Relaxed structures: Hg2Zn3S4Se

Films of Hg2Zn3S4Se with (010) faces were cut to different thicknesses. Each has the bulk's composition, and bare surfaces. Indices refer to the conventional cell of the ordered crystal (Cm). The in-plane lattice was held at the bulk's, and all atoms relaxed.

Hg2Zn3S4Se (Cm), relaxed in PBEsol:
{"group": "Cm", "cell": {"a": 13.139, "b": 3.947, "c": 9.747, "beta": 119.29}, "sites": [["Hg", "2a", 0.1001, 0.5, 0.4077], ["Hg", "2a", 0.4995, 0.5, 0.9836], ["S", "2a", 0.1096, 0.5, 0.1556], ["S", "2a", 0.2168, 0, 0.5745], ["S", "2a", 0.39, 0, 0.3487], ["S", "2a", 0.4976, 0.5, 0.7233], ["Se", "2a", 0.2896, 0.5, 0.9534], ["Zn", "2a", 0.1949, 0, 0.7961], ["Zn", "2a", 0.3012, 0.5, 0.212], ["Zn", "2a", 0.4008, 0, 0.5951]]}

The (010) surface of Hg2Zn3S4Se (Cm), 3.9 Å film, relaxed in HSE06:
20
Lattice="12.0502 0.0074 0 -2.7332 9.4614 0 0 0 14.9739" pbc="T T F"
S 10.476 0.511 6.163
Se 6.516 6.291 6.169
S 5.114 2.25 6.415
S -0.037 4.434 6.483
S 0.927 8.159 6.484
Zn 6.2 8.524 7.013
Hg 10.23 2.813 7.059
Hg 4.824 4.606 7.176
Zn -0.504 6.541 7.232
Zn 3.522 0.849 7.25
Zn 6.887 1.814 7.742
Zn 8.181 5.584 7.724
Hg -2.567 9.333 7.798
Hg 2.838 7.54 7.915
Zn 1.542 3.789 7.961
S 8.319 3.432 8.49
S 4.622 9.169 8.491
S 9.772 6.984 8.559
Se 1.858 1.556 8.805
S 3.084 5.238 8.811

The (010) surface of Hg2Zn3S4Se (Cm), 3.9 Å film, relaxed in PBEsol:
20
Lattice="11.9304 0.0003 0 -2.7115 9.3621 0 0 0 14.9739" pbc="T T F"
S 10.363 0.499 6.141
Se 6.452 6.225 6.175
S 5.063 2.212 6.404
S -0.029 4.397 6.476
S 0.904 8.071 6.468
Zn 6.139 8.434 7.029
Hg 10.126 2.78 7.072
Hg 4.77 4.548 7.199
Zn -0.503 6.473 7.246
Zn 3.488 0.832 7.257
Zn 6.817 1.792 7.728
Zn 8.098 5.513 7.717
Hg -2.551 9.229 7.774
Zn 1.529 3.753 7.945
Hg 2.805 7.461 7.902
S 8.225 3.39 8.505
S 4.58 9.078 8.498
S 9.672 6.893 8.57
Se 1.843 1.544 8.799
S 3.042 5.18 8.833

The (010) surface of Hg2Zn3S4Se (Cm), 3.9 Å film, relaxed in r2SCAN:
20
Lattice="12.0248 0.0001 0 -2.7331 9.4345 0 0 0 14.9739" pbc="T T F"
S 10.438 0.502 6.132
Se 6.504 6.274 6.185
S 5.104 2.225 6.418
S -0.023 4.431 6.491
S 0.901 8.138 6.477
Zn 6.19 8.499 7.016
Hg 10.207 2.8 7.07
Hg 4.808 4.585 7.206
Zn -0.504 6.521 7.241
Zn 3.517 0.839 7.252
Zn 6.875 1.803 7.732
Zn 8.163 5.557 7.722
Hg -2.571 9.302 7.768
Hg 2.828 7.518 7.904
Zn 1.544 3.782 7.958
S 8.28 3.42 8.497
S 4.623 9.148 8.483
S 9.75 6.943 8.556
Se 1.858 1.557 8.789
S 3.059 5.219 8.842

The (010) surface of Hg2Zn3S4Se (Cm), 5.9 Å film, relaxed in HSE06:
30
Lattice="12.0502 0.0074 0 -2.7332 9.4614 0 0 0 16.9478" pbc="T T F"
S 10.528 0.452 6.26
Se 6.775 6.287 6.309
S 1.072 8.104 6.311
S 5.349 2.124 6.442
S 0.014 4.435 6.453
Hg 10.243 2.835 6.792
Hg 4.984 4.528 6.768
Zn 3.544 0.819 6.877
Zn -0.519 6.6 6.896
Zn 6.128 8.514 6.889
Hg 11.763 0.018 8.474
Se 1.879 1.575 8.474
Zn 6.538 1.884 8.474
S 8.374 3.41 8.474
Zn 1.162 4.004 8.474
S 3.167 5.199 8.474
Zn 7.889 5.73 8.474
S 9.898 7.033 8.474
Hg 2.389 7.614 8.474
S 4.565 9.078 8.474
Zn 3.544 0.819 10.07
Zn -0.519 6.6 10.052
Zn 6.128 8.514 10.059
Hg 10.243 2.835 10.155
Hg 4.984 4.528 10.18
S 5.349 2.124 10.505
S 0.014 4.435 10.495
Se 6.775 6.287 10.639
S 1.072 8.104 10.637
S 10.528 0.452 10.688

The (010) surface of Hg2Zn3S4Se (Cm), 5.9 Å film, relaxed in PBEsol:
30
Lattice="11.9304 0.0003 0 -2.7115 9.3621 0 0 0 16.9478" pbc="T T F"
S 10.423 0.435 6.251
Se 6.724 6.221 6.32
S 1.053 8.02 6.302
S 5.304 2.077 6.452
S 0.03 4.391 6.46
Hg 10.141 2.8 6.842
Hg 4.942 4.468 6.822
Zn 3.515 0.8 6.931
Zn -0.501 6.528 6.945
Zn 6.079 8.417 6.939
Hg 11.612 0.01 8.474
Se 1.842 1.569 8.474
Zn 6.454 1.859 8.474
S 8.26 3.375 8.474
Zn 1.129 3.974 8.474
S 3.114 5.153 8.474
Zn 7.793 5.673 8.474
S 9.785 6.947 8.474
Hg 2.331 7.556 8.474
S 4.506 8.986 8.474
Zn 3.515 0.8 10.016
Zn -0.501 6.528 10.003
Zn 6.079 8.417 10.009
Hg 10.141 2.8 10.106
Hg 4.942 4.468 10.126
S 5.304 2.077 10.496
S 0.03 4.391 10.488
Se 6.724 6.221 10.627
S 1.053 8.02 10.645
S 10.423 0.435 10.697

The (010) surface of Hg2Zn3S4Se (Cm), 5.9 Å film, relaxed in r2SCAN:
30
Lattice="12.0248 0.0001 0 -2.7331 9.4345 0 0 0 16.9478" pbc="T T F"
S 10.493 0.44 6.242
Se 6.773 6.276 6.319
S 1.04 8.09 6.301
S 5.338 2.083 6.452
S 0.027 4.436 6.461
Hg 10.227 2.826 6.815
Hg 5 4.495 6.788
Zn 3.532 0.809 6.911
Zn -0.515 6.582 6.924
Zn 6.121 8.484 6.915
Hg 11.711 0.014 8.474
Se 1.866 1.583 8.474
Zn 6.519 1.862 8.474
S 8.322 3.4 8.474
Zn 1.158 4.007 8.474
S 3.152 5.184 8.474
Zn 7.868 5.712 8.474
S 9.871 6.995 8.474
Hg 2.357 7.595 8.474
S 4.557 9.05 8.474
Zn 3.532 0.809 10.037
Zn -0.515 6.582 10.024
Zn 6.121 8.484 10.033
Hg 10.227 2.826 10.133
Hg 5 4.495 10.16
S 5.338 2.083 10.495
S 0.027 4.436 10.486
Se 6.773 6.276 10.629
S 1.04 8.09 10.647
S 10.493 0.44 10.706

The (010) surface of Hg2Zn3S4Se (Cm), 7.9 Å film, relaxed in HSE06:
40
Lattice="12.0502 0.0074 0 -2.7332 9.4614 0 0 0 18.9217" pbc="T T F"
S 10.495 0.475 6.188
Se 6.732 6.291 6.27
S 1.019 8.117 6.256
S 5.377 2.151 6.409
S 0.008 4.401 6.415
Zn 3.621 0.822 6.948
Hg 10.228 2.828 6.924
Hg 4.965 4.535 6.91
Zn -0.467 6.548 6.997
Zn 6.187 8.511 7.003
Hg 9.244 9.399 8.124
Hg 2.56 7.608 8.158
Zn 1.216 3.93 8.329
Zn 7.95 5.694 8.307
Zn 6.61 1.894 8.358
Se 1.967 1.556 8.526
S 8.414 3.404 8.54
S 3.164 5.192 8.542
S 9.947 6.973 8.547
S 4.618 9.097 8.559
S 10.556 0.465 10.38
S 5.289 2.239 10.375
S -0.041 4.362 10.363
Se 6.626 6.29 10.395
S 1.023 8.131 10.382
Zn 3.292 0.959 10.615
Zn -0.782 6.621 10.563
Zn 5.875 8.664 10.592
Hg 9.952 2.882 10.764
Hg 4.585 4.664 10.797
Zn 6.924 1.821 11.925
Zn 1.528 3.777 11.919
Zn 8.279 5.557 11.973
Hg 2.836 7.555 11.998
Hg -2.427 9.262 12.011
S 10.035 6.885 12.512
S 4.666 9.135 12.506
Se 2.074 1.557 12.651
S 8.411 3.39 12.666
S 3.103 5.202 12.733

The (010) surface of Hg2Zn3S4Se (Cm), 7.9 Å film, relaxed in PBEsol:
40
Lattice="11.9304 0.0003 0 -2.7115 9.3621 0 0 0 18.9217" pbc="T T F"
S 10.387 0.455 6.197
Se 6.677 6.228 6.296
S 1.001 8.027 6.264
S 5.338 2.102 6.43
S 0.02 4.362 6.431
Zn 3.598 0.795 7.001
Hg 10.139 2.787 6.97
Hg 4.932 4.469 6.97
Zn -0.451 6.481 7.052
Zn 6.135 8.415 7.061
Hg 2.503 7.551 8.2
Hg 9.122 9.29 8.156
Zn 1.191 3.894 8.339
Zn 7.856 5.638 8.328
Zn 6.532 1.867 8.378
Se 1.944 1.548 8.538
S 8.31 3.37 8.552
S 3.119 5.14 8.557
S 9.84 6.882 8.567
S 4.569 9.005 8.583
S -0.041 4.323 10.339
S 10.44 0.459 10.365
S 5.231 2.201 10.355
Se 6.554 6.229 10.384
S 0.989 8.05 10.37
Zn -0.789 6.548 10.544
Zn 3.246 0.957 10.594
Zn 5.801 8.575 10.582
Hg 9.824 2.87 10.721
Hg 4.513 4.609 10.766
Zn 6.87 1.8 11.87
Zn 1.526 3.734 11.86
Zn 8.208 5.477 11.92
Hg 2.818 7.468 11.951
Hg -2.389 9.15 11.951
S 9.947 6.784 12.492
S 4.63 9.043 12.491
Se 2.068 1.547 12.625
S 8.322 3.346 12.658
S 3.066 5.136 12.725

The (010) surface of Hg2Zn3S4Se (Cm), 7.9 Å film, relaxed in r2SCAN:
40
Lattice="12.0248 0.0001 0 -2.7331 9.4345 0 0 0 18.9217" pbc="T T F"
S 10.452 0.474 6.17
S 0.977 8.1 6.249
Se 6.722 6.279 6.295
S 5.375 2.115 6.424
S 0.02 4.396 6.434
Zn 3.622 0.811 6.978
Hg 10.204 2.823 6.971
Hg 4.966 4.502 6.958
Zn -0.463 6.524 7.03
Zn 6.184 8.486 7.029
Hg 2.552 7.587 8.129
Hg 9.226 9.353 8.086
Zn 1.213 3.926 8.34
Zn 7.921 5.675 8.324
Zn 6.594 1.878 8.368
Se 1.964 1.563 8.523
S 8.366 3.398 8.565
S 3.146 5.175 8.571
S 9.92 6.927 8.557
S 4.614 9.072 8.563
S 10.525 0.458 10.35
S 5.274 2.21 10.365
S -0.032 4.355 10.358
Se 6.61 6.28 10.399
S 0.987 8.115 10.357
Zn 3.275 0.957 10.598
Zn -0.785 6.595 10.553
Zn 5.858 8.643 10.582
Hg 9.931 2.87 10.793
Hg 4.58 4.636 10.836
Zn 6.916 1.807 11.892
Zn 1.538 3.768 11.893
Zn 8.268 5.528 11.944
Hg 2.825 7.54 11.95
Hg -2.413 9.219 11.964
S 10.021 6.832 12.498
S 4.666 9.114 12.488
Se 2.076 1.561 12.626
S 8.356 3.383 12.673
S 3.073 5.191 12.751
